Relaxed structures: C6H8O4

In C6H8O4 at 4 GPa, every O atom was replaced by S or Te. Each began in the structure of C6H8O4, and the atoms and the lattice relaxed at 4 GPa within its symmetry.

C6H8Te4 (P1), at 4 GPa, relaxed in r2SCAN+D3(BJ):
18
Lattice="-4.0439 -0.4755 0.7124 -1.0875 1.457 6.1582 -0.8187 9.5686 0.8853" pbc="T T T"
C -3.894 0.356 0.893
Te -1.004 3.772 1.215
H -3.331 1.137 1.403
H -4.579 7.349 2.717
Te -1.404 9.151 2.66
H -2.478 1.885 2.868
H -3.205 4.63 3.601
H -2.317 6.884 3.809
Te -2.863 1.176 4.332
H -1.206 3.208 4.481
C -2.844 4.989 4.56
C -2.33 6.226 4.67
C -1.847 2.867 5.299
C -2.778 4.015 5.683
C -1.794 6.67 5.922
H -3.762 3.675 5.987
H -4.269 1.149 6.574
Te -4.712 7.815 6.969

C6H8Te4 (P1), at 4 GPa, relaxed in rVV10:
18
Lattice="-4.0667 -0.4667 0.6933 -1.0685 1.4813 6.1704 -0.8481 9.6547 0.8968" pbc="T T T"
C -3.92 0.371 0.875
Te -1.026 3.806 1.248
H -3.375 1.157 1.411
H -4.597 7.414 2.725
Te -1.458 9.2 2.679
H -2.544 1.995 2.835
H -3.214 4.691 3.594
H -2.363 6.961 3.82
Te -2.833 1.183 4.302
H -1.173 3.251 4.481
C -2.851 5.042 4.564
C -2.355 6.296 4.686
C -1.823 2.907 5.301
C -2.768 4.049 5.68
C -1.816 6.75 5.939
H -3.751 3.701 5.999
H -4.255 1.194 6.575
Te -4.702 7.902 6.969
